ZnGe4O9 (C2)

ZnGe4O9 was derived from CaGe4O9 (C2) by replacing Ca by Zn.

Method
r2SCAN: meta-GGA DFT, gave the structure
HSE06: hybrid DFT, relaxed for itself
PBEsol: plane-wave DFT, relaxed for itself

Computing times, on virtual CPUs of a shared AMD EPYC server
Method | k-points | One run
r2SCAN | 5×5×7 | 2.2 min on 1 CPU
PBEsol | 5×5×7 | 60 s on 1 CPU
r2SCAN+rVV10 | 5×5×7 | 74 s on 1 CPU
HSE06 | 3×3×4 | 1.7 min on 1 CPU
HISS | 3×3×4 | 2 min on 1 CPU
One run is the wall time to compute the 14-atom cell from scratch, at fixed geometry with those k-points, plus any analysis of its bands, orbitals and charges, which differs between methods. Semilocal runs correct the energies, forces and stresses of HSE06 and HISS for a coarse k-mesh, and a single run's time leaves them out.

A machine-learned potential finds that this structure, once disturbed, distorts and gains at least 32 meV per atom. The HSE06 k-mesh is coarse, which can put its gap about 0.05 eV off.

Properties
Property | r2SCAN | HSE06 | PBEsol
Band gap (eV) | 2.77 | 3.97 | 2.01
Formation energy (eV/atom) | −1.656 | −1.558 | −1.565
Volume per atom (Å³) | 11.48 | 11.53 | 11.53
Harmonic-mean electron mass (m_e) | 0.294 | 0.308 | 0.265
Long-wavelength refractive index | 1.89 | n/a | 2.00

In r2SCAN the gap is indirect; the valence edge is mainly O p; the conduction edge is mainly Zn s, Ge s and O s. The force field rigid-ion Morse disagrees on the volume per atom, giving 12.96 Å³. The hybrid HISS in a DFT program disagrees on the band gap, giving 5.27 eV.

Stability
At 0 K, r2SCAN finds it unstable, with imaginary vibration at the zone centre (down to 81i cm⁻¹).

Structure
The crystal is monoclinic, C2 (No. 5), with a = 7.087 Å, b = 10.405 Å, c = 4.843 Å, β = 115.8°. Its sites are O 2a (0, 0.2140, 0), 4c (0.383, 0.3267, 0.122), 4c (0.342, 0.0640, 0.097), 4c (0.198, 0.4186, 0.500), 4c (0.314, 0.1664, 0.574); Zn 2a (0, 0.9871, 0); Ge 2a (0, 0.6834, 0), 2b (0, 0.5289, 1/2), 4c (0.220, 0.2890, 0.297).